Relaxed structures: SiGe

In SiGe, every Ge atom was replaced by C or Sn. Each began in the structure of SiGe, and the atoms and the lattice relaxed within its symmetry.

SiC (Ama2), relaxed in PBEsol (VASP):
{"group": "Ama2", "cell": {"a": 2.903, "b": 9.027, "c": 6.761}, "sites": [["C", "4b", 0.25, 0.0517, 0.9746], ["C", "4b", 0.25, 0.1594, 0.1538], ["Si", "4b", 0.25, 0.0944, 0.4138], ["Si", "4b", 0.25, 0.211, 0.7078]]}
